Relaxed structures: MgZn2O3

In MgZn2O3, every Mg atom was replaced by Ca or Cd. Each began in the structure of MgZn2O3, and the atoms and the lattice relaxed within its symmetry.

CaZn2O3 (P3m1), relaxed in r2SCAN (VASP):
{"group": "P3m1", "cell": {"a": 3.371, "c": 8.316}, "sites": [["Ca", "1a", 0, 0, 0.3325], ["O", "1a", 0, 0, 0.6066], ["O", "1b", "1/3", "2/3", 0.2233], ["O", "1c", "2/3", "1/3", 0.9174], ["Zn", "1b", "1/3", "2/3", 0.9889], ["Zn", "1c", "2/3", "1/3", 0.6812]]}

CdZn2O3 (P3m1), held on the lattice of MgZn2O3, relaxed in r2SCAN (VASP):
{"group": "P3m1", "cell": {"a": 3.227, "c": 7.878}, "sites": [["Cd", "1a", 0, 0, 0.3418], ["O", "1a", 0, 0, 0.6109], ["O", "1b", "1/3", "2/3", 0.2206], ["O", "1c", "2/3", "1/3", 0.9178], ["Zn", "1b", "1/3", "2/3", 0.9823], ["Zn", "1c", "2/3", "1/3", 0.6765]]}

CdZn2O3 (P3m1), held on the lattice of MgZn2O3, relaxed in PBEsol (VASP):
{"group": "P3m1", "cell": {"a": 3.231, "c": 7.867}, "sites": [["Cd", "1a", 0, 0, 0.3418], ["O", "1a", 0, 0, 0.6109], ["O", "1b", "1/3", "2/3", 0.2214], ["O", "1c", "2/3", "1/3", 0.9178], ["Zn", "1b", "1/3", "2/3", 0.9826], ["Zn", "1c", "2/3", "1/3", 0.6754]]}
